Relaxed structures: CoCuAl2

In CoCuAl2, every Cu atom was replaced by Ni or Pt. Each began in the structure of CoCuAl2, and the atoms and the lattice relaxed within its symmetry.

CoCuAl2 (Pmc21), relaxed in r2SCAN (our DFT code):
{"group": "Pmc2_1", "cell": {"a": 4.027, "b": 5.028, "c": 4.869}, "sites": [["Al", "2a", 0, 0.4267, 0.1436], ["Al", "2b", 0.5, 0.1628, 0.8768], ["Co", "2b", 0.5, 0.3537, 0.4043], ["Cu", "2a", 0, 0.0743, 0.5754]]}

CoCuAl2 (Pmc21), relaxed in PBEsol (our DFT code):
{"group": "Pmc2_1", "cell": {"a": 4.025, "b": 5.026, "c": 4.87}, "sites": [["Al", "2a", 0, 0.4213, 0.1459], ["Al", "2b", 0.5, 0.1584, 0.8751], ["Co", "2b", 0.5, 0.3592, 0.4102], ["Cu", "2a", 0, 0.0794, 0.5688]]}

CoCuAl2 (Pmc21), relaxed in optPBE-vdW (VASP):
{"group": "Pmc2_1", "cell": {"a": 4.055, "b": 5.1, "c": 4.973}, "sites": [["Al", "2a", 0, 0.4284, 0.1476], ["Al", "2b", 0.5, 0.1628, 0.874], ["Co", "2b", 0.5, 0.3578, 0.4104], ["Cu", "2a", 0, 0.0718, 0.568]]}

CoCuAl2 (Pmc21), relaxed in optB88-vdW (VASP):
{"group": "Pmc2_1", "cell": {"a": 4.034, "b": 5.08, "c": 4.968}, "sites": [["Al", "2a", 0, 0.4269, 0.1498], ["Al", "2b", 0.5, 0.1612, 0.872], ["Co", "2b", 0.5, 0.3607, 0.4142], ["Cu", "2a", 0, 0.0727, 0.5641]]}

CoCuAl2 (Pmc21), relaxed in r2SCAN+rVV10 (our DFT code):
{"group": "Pmc2_1", "cell": {"a": 4.022, "b": 5.017, "c": 4.854}, "sites": [["Al", "2a", 0, 0.426, 0.143], ["Al", "2b", 0.5, 0.1624, 0.8771], ["Co", "2b", 0.5, 0.3534, 0.4039], ["Cu", "2a", 0, 0.0749, 0.576]]}

CoCuAl2 (Pmc21), relaxed in HSE06 (our DFT code):
{"group": "Pmc2_1", "cell": {"a": 3.988, "b": 5.025, "c": 4.928}, "sites": [["Al", "2a", 0, 0.4445, 0.1474], ["Al", "2b", 0.5, 0.1734, 0.8729], ["Co", "2b", 0.5, 0.3476, 0.3984], ["Cu", "2a", 0, 0.0563, 0.5814]]}

CoNiAl2 (Pmc21), unstable to distortion according to a learned potential, relaxed in r2SCAN (our DFT code):
{"group": "Pmc2_1", "cell": {"a": 4.025, "b": 4.928, "c": 4.773}, "sites": [["Al", "2a", 0, 0.4018, 0.1308], ["Al", "2b", 0.5, 0.1449, 0.8777], ["Co", "2b", 0.5, 0.3618, 0.4023], ["Ni", "2a", 0, 0.0906, 0.5893]]}

CoPtAl2 (Pmc21), relaxed in r2SCAN (our DFT code):
{"group": "Pmc2_1", "cell": {"a": 4.032, "b": 5.168, "c": 5.191}, "sites": [["Al", "2a", 0, 0.4205, 0.1572], ["Al", "2b", 0.5, 0.165, 0.863], ["Co", "2b", 0.5, 0.3845, 0.4268], ["Pt", "2a", 0, 0.0762, 0.5531]]}

CoPtAl2 (Pmc21), relaxed in optPBE-vdW (VASP):
{"group": "Pmc2_1", "cell": {"a": 4.042, "b": 5.252, "c": 5.308}, "sites": [["Al", "2a", 0, 0.4141, 0.1605], ["Al", "2b", 0.5, 0.1603, 0.8556], ["Co", "2b", 0.5, 0.3974, 0.4388], ["Pt", "2a", 0, 0.0775, 0.5451]]}

CoPtAl2 (Pmc21), relaxed in optB88-vdW (VASP):
{"group": "Pmc2_1", "cell": {"a": 4.017, "b": 5.247, "c": 5.309}, "sites": [["Al", "2a", 0, 0.4123, 0.1617], ["Al", "2b", 0.5, 0.1599, 0.8534], ["Co", "2b", 0.5, 0.401, 0.4422], ["Pt", "2a", 0, 0.0782, 0.5427]]}

CoPtAl2 (Pmc21), relaxed in r2SCAN+rVV10 (our DFT code):
{"group": "Pmc2_1", "cell": {"a": 4.029, "b": 5.153, "c": 5.172}, "sites": [["Al", "2a", 0, 0.4206, 0.1562], ["Al", "2b", 0.5, 0.1651, 0.8643], ["Co", "2b", 0.5, 0.3829, 0.4249], ["Pt", "2a", 0, 0.0766, 0.5546]]}

CoPtAl2 (Pmc21), relaxed in HSE06 (our DFT code):
{"group": "Pmc2_1", "cell": {"a": 3.988, "b": 5.144, "c": 5.231}, "sites": [["Al", "2a", 0, 0.4271, 0.1614], ["Al", "2b", 0.5, 0.1725, 0.8584], ["Co", "2b", 0.5, 0.3796, 0.423], ["Pt", "2a", 0, 0.0664, 0.5572]]}

CoPtAl2 (Pmc21), relaxed in HISS (our DFT code):
{"group": "Pmc2_1", "cell": {"a": 3.958, "b": 5.116, "c": 5.22}, "sites": [["Al", "2a", 0, 0.4328, 0.1615], ["Al", "2b", 0.5, 0.1772, 0.8588], ["Co", "2b", 0.5, 0.3745, 0.4182], ["Pt", "2a", 0, 0.0605, 0.5616]]}

CoPtAl2 (Pmc21), held on the lattice of CoCuAl2, spin-polarized, relaxed in r2SCAN (our DFT code):
{"group": "Pmc2_1", "cell": {"a": 4.027, "b": 5.028, "c": 4.87}, "sites": [["Al", "2a", 0, 0.3373, 0.1187], ["Al", "2b", 0.5, 0.0491, 0.9024], ["Co", "2b", 0.5, 0.4728, 0.358], ["Pt", "2a", 0, 0.1747, 0.6208]]}

CoPtAl2 (Pmc21), held on the lattice of CoCuAl2, spin-polarized, relaxed in PBEsol (our DFT code):
{"group": "Pmc2_1", "cell": {"a": 4.025, "b": 5.026, "c": 4.871}, "sites": [["Al", "2a", 0, 0.3565, 0.1126], ["Al", "2b", 0.5, 0.0907, 0.9141], ["Co", "2b", 0.5, 0.4305, 0.3597], ["Pt", "2a", 0, 0.1583, 0.6136]]}

CoPtAl2 (Pmc21), held on the lattice of CoCuAl2, spin-polarized, relaxed in HSE06 (our DFT code):
{"group": "Pmc2_1", "cell": {"a": 3.989, "b": 5.025, "c": 4.928}, "sites": [["Al", "2a", 0, 0.3306, 0.1226], ["Al", "2b", 0.5, 0.0207, 0.886], ["Co", "2b", 0.5, 0.4889, 0.3684], ["Pt", "2a", 0, 0.1781, 0.623]]}
